Relaxed structures: InSe

Hydrostatic pressure was applied to InSe. The atoms and the lattice relaxed at each pressure.

InSe (P-6m2), relaxed in r2SCAN+D3(BJ) (VASP):
{"group": "P-6m2", "cell": {"a": 4.023, "c": 16.885}, "sites": [["In", "2g", 0, 0, 0.0825], ["In", "2h", "1/3", "2/3", 0.4175], ["Se", "2g", 0, 0, 0.3426], ["Se", "2i", "2/3", "1/3", 0.1574]]}

InSe (P-6m2), relaxed in LDA (Quantum ESPRESSO):
{"group": "P-6m2", "cell": {"a": 3.969, "c": 16.232}, "sites": [["In", "2g", 0, 0, 0.0844], ["In", "2h", "1/3", "2/3", 0.4156], ["Se", "2g", 0, 0, 0.3375], ["Se", "2i", "2/3", "1/3", 0.1626]]}

InSe (P-6m2), relaxed in r2SCAN+D4 (VASP):
{"group": "P-6m2", "cell": {"a": 4.028, "c": 16.974}, "sites": [["In", "2g", 0, 0, 0.0822], ["In", "2h", "1/3", "2/3", 0.4178], ["Se", "2g", 0, 0, 0.3434], ["Se", "2i", "2/3", "1/3", 0.1566]]}

InSe (P-6m2), at 2 GPa, relaxed in r2SCAN+D3(BJ) (VASP):
{"group": "P-6m2", "cell": {"a": 3.969, "c": 16.306}, "sites": [["In", "2g", 0, 0, 0.0845], ["In", "2h", "1/3", "2/3", 0.4155], ["Se", "2g", 0, 0, 0.3373], ["Se", "2i", "2/3", "1/3", 0.1628]]}

InSe (P-6m2), at 2 GPa, relaxed in rev-vdW-DF2 (VASP):
{"group": "P-6m2", "cell": {"a": 3.994, "c": 16.235}, "sites": [["In", "2g", 0, 0, 0.0853], ["In", "2h", "1/3", "2/3", 0.4147], ["Se", "2g", 0, 0, 0.3344], ["Se", "2i", "2/3", "1/3", 0.1658]]}

InSe (P-6m2), at 2 GPa, relaxed in r2SCAN+D4 (VASP):
{"group": "P-6m2", "cell": {"a": 3.974, "c": 16.358}, "sites": [["In", "2g", 0, 0, 0.0843], ["In", "2h", "1/3", "2/3", 0.4157], ["Se", "2g", 0, 0, 0.3378], ["Se", "2i", "2/3", "1/3", 0.1623]]}

InSe (P-6m2), at 4 GPa, relaxed in r2SCAN+D3(BJ) (VASP):
{"group": "P-6m2", "cell": {"a": 3.921, "c": 16.008}, "sites": [["In", "2g", 0, 0, 0.0852], ["In", "2h", "1/3", "2/3", 0.4148], ["Se", "2g", 0, 0, 0.3345], ["Se", "2i", "2/3", "1/3", 0.1658]]}

InSe (P-6m2), at 4 GPa, relaxed in rev-vdW-DF2 (VASP):
{"group": "P-6m2", "cell": {"a": 3.94, "c": 15.956}, "sites": [["In", "2g", 0, 0, 0.0859], ["In", "2h", "1/3", "2/3", 0.4142], ["Se", "2g", 0, 0, 0.3317], ["Se", "2i", "2/3", "1/3", 0.1687]]}

InSe (P-6m2), at 6 GPa, relaxed in r2SCAN+D3(BJ) (VASP):
{"group": "P-6m2", "cell": {"a": 3.878, "c": 15.808}, "sites": [["In", "2g", 0, 0, 0.0855], ["In", "2h", "1/3", "2/3", 0.4145], ["Se", "2g", 0, 0, 0.3325], ["Se", "2i", "2/3", "1/3", 0.1678]]}

InSe (P-6m2), at 6 GPa, relaxed in rev-vdW-DF2 (VASP):
{"group": "P-6m2", "cell": {"a": 3.891, "c": 15.776}, "sites": [["In", "2g", 0, 0, 0.0861], ["In", "2h", "1/3", "2/3", 0.414], ["Se", "2g", 0, 0, 0.3298], ["Se", "2i", "2/3", "1/3", 0.1708]]}

InSe (P-6m2), at 6 GPa, relaxed in LDA (Quantum ESPRESSO):
{"group": "P-6m2", "cell": {"a": 3.829, "c": 15.42}, "sites": [["In", "2g", 0, 0, 0.0863], ["In", "2h", "1/3", "2/3", 0.4138], ["Se", "2g", 0, 0, 0.3291], ["Se", "2i", "2/3", "1/3", 0.1715]]}
